Relaxed structures: Al2SiO5

In Al2SiO5, one Al atom in 8 (4-fold site) was replaced by Cd, In or Sn. All runs used one cell of 32 atoms, in which the atoms and the lattice relaxed.

Cd substituting for Al (4-fold site) in Al2SiO5 (Pnma), 1 in 8, spin-polarized, relaxed in PBEsol (VASP):
32
Lattice="0 5.8479 0 -0.004 0 7.6776 7.6366 0 -0.0042" pbc="T T T"
O 3.843 4.386 0.214
O 7.141 1.462 0.846
Al 2.621 1.462 1.015
O 1.688 3.029 0.998
O 6.926 4.386 1.009
O 1.688 5.743 0.998
Si 2.605 4.386 1.221
Si 6.325 4.386 2.566
O 3.249 1.462 2.697
Cd 6.79 1.462 2.839
O 5.373 3.094 2.818
O 3.047 4.386 2.802
O 5.373 5.678 2.818
O 7.599 4.386 3.56
Al 3.815 0.002 3.797
Al 3.815 2.922 3.797
O 2.096 0.081 4.731
O 7.427 1.462 4.734
O 2.096 2.843 4.731
Al 1.13 4.386 4.841
O 4.456 1.462 4.895
O 4.263 4.386 4.957
Si 1.32 1.462 5.19
Si 5.066 1.462 6.436
O 0.547 4.386 6.522
Al 4.965 4.386 6.577
O 5.946 0.065 6.66
O 5.946 2.859 6.66
O 1.064 1.462 6.806
O 3.836 1.462 7.464
Al 0.033 2.964 7.627
Al 0.033 5.808 7.627

In substituting for Al (4-fold site) in Al2SiO5 (Pnma), 1 in 8, relaxed in PBEsol (VASP):
32
Lattice="0 5.8546 0 -0.0321 0 7.6198 7.7028 0 -0.0328" pbc="T T T"
O 3.935 4.391 0.221
O 7.265 1.464 0.916
O 1.746 3.032 0.94
O 1.746 5.75 0.94
Al 2.666 1.464 1.021
O 7.007 4.391 0.994
Si 2.656 4.391 1.175
Si 6.384 4.391 2.528
O 3.28 1.464 2.694
In 6.551 1.464 2.764
O 5.386 3.12 2.758
O 3.05 4.391 2.774
O 5.386 5.662 2.758
O 7.63 4.391 3.542
Al 3.791 2.94 3.786
Al 3.791 5.842 3.786
O 7.551 1.464 4.429
O 2.106 0.073 4.734
O 2.106 2.855 4.734
O 4.529 1.464 4.827
Al 1.129 4.391 4.829
O 4.301 4.391 4.907
Si 1.297 1.464 5.102
Si 5.089 1.464 6.395
O 0.506 4.391 6.484
Al 5.023 4.391 6.516
O 5.989 0.08 6.605
O 5.989 2.847 6.605
O 0.914 1.464 6.688
O 3.847 1.464 7.402
Al 0.027 2.943 7.58
Al 0.027 5.839 7.58

Sn substituting for Al (4-fold site) in Al2SiO5 (Pnma), 1 in 8, spin-polarized, relaxed in PBEsol (VASP):
32
Lattice="0 5.803 0 0.0129 0 7.7646 7.5881 0 0.0114" pbc="T T T"
O 3.796 4.352 0.188
O 6.919 1.451 0.834
O 1.663 2.991 1.028
O 6.885 4.352 1.047
O 1.663 5.713 1.028
Al 2.639 1.451 1.075
Si 2.586 4.352 1.23
Si 6.366 4.352 2.618
O 3.275 1.451 2.744
O 3.112 4.352 2.794
Sn 6.862 1.451 2.863
O 5.467 3.005 2.904
O 5.467 5.7 2.904
O 0.043 4.352 3.601
Al 3.792 0.012 3.855
Al 3.792 2.89 3.855
O 2.072 0.087 4.804
O 7.325 1.451 4.815
O 2.072 2.815 4.804
Al 1.138 4.352 4.948
O 4.438 1.451 4.962
O 4.246 4.352 4.974
Si 1.282 1.451 5.276
Si 5.03 1.451 6.52
O 0.552 4.352 6.619
Al 4.906 4.352 6.611
O 5.906 0.048 6.714
O 5.906 2.854 6.714
O 0.993 1.451 6.88
O 3.805 1.451 7.55
Al 0.021 2.923 7.706
Al 0.021 5.782 7.706
